Relaxed structures: LiP5

In LiP5, one P atom in 20 (site 5 of 5) was replaced by Si or Ge. All runs used one cell of 24 atoms, in which the atoms and the lattice relaxed.

Si substituting for P (site 5 of 5) in LiP5 (Pna21), 1 in 20, spin-polarized, relaxed in PBE (GPAW):
24
Lattice="0.0351 0.03 -6.6167 -0.0567 -6.7166 0.03 -10.5684 -0.091 0.0563" pbc="T T T"
Li -6.159 -6.295 -6.123
Li -0.971 -3.867 -6.055
P -2.014 -6.393 -5.489
P -7.215 -3.819 -5.499
P -3.273 -2.829 -5.477
P -8.463 -0.524 -5.469
Si -9.255 -2.702 -5.442
P -3.883 -0.722 -5.399
P -4.313 -3.995 -3.854
P -9.616 -6.119 -3.823
P -6.208 -2.796 -3.776
P -0.834 -0.587 -3.795
Li -4.424 -0.149 -2.979
Li -9.837 -3.351 -2.865
P -2.061 -6.217 -2.176
P -7.352 -3.893 -2.173
P -3.251 -2.975 -2.159
P -8.49 -0.408 -2.156
P -6.677 -5.976 -1.999
P -1.39 -4.134 -1.969
P -6.3 -2.712 -0.56
P -0.943 -0.706 -0.624
P -4.418 -3.929 -0.493
P -9.722 -6.222 -0.42

Ge substituting for P (site 5 of 5) in LiP5 (Pna21), 1 in 20, spin-polarized, relaxed in PBE (GPAW):
24
Lattice="0.0185 0.0162 -6.6112 -0.0474 -6.7359 0.016 -10.6023 -0.0761 0.0294" pbc="T T T"
Li -6.197 -6.365 -6.151
Li -1.058 -3.981 -6.092
P -2.026 -6.441 -5.525
P -7.199 -3.905 -5.498
P -3.294 -2.853 -5.484
Ge -9.37 -2.809 -5.465
P -8.521 -0.539 -5.514
P -3.903 -0.744 -5.418
P -9.64 -6.108 -3.903
P -4.328 -3.999 -3.847
P -6.238 -2.822 -3.792
P -0.829 -0.577 -3.813
Li -4.44 -0.065 -3.027
Li -9.818 -3.083 -2.629
P -2.054 -6.22 -2.218
P -7.367 -3.912 -2.177
P -3.243 -2.977 -2.169
P -8.547 -0.387 -2.208
P -6.707 -6.006 -2.033
P -1.378 -4.137 -2.029
P -0.944 -0.697 -0.659
P -6.309 -2.75 -0.559
P -9.746 -6.225 -0.474
P -4.411 -3.943 -0.51
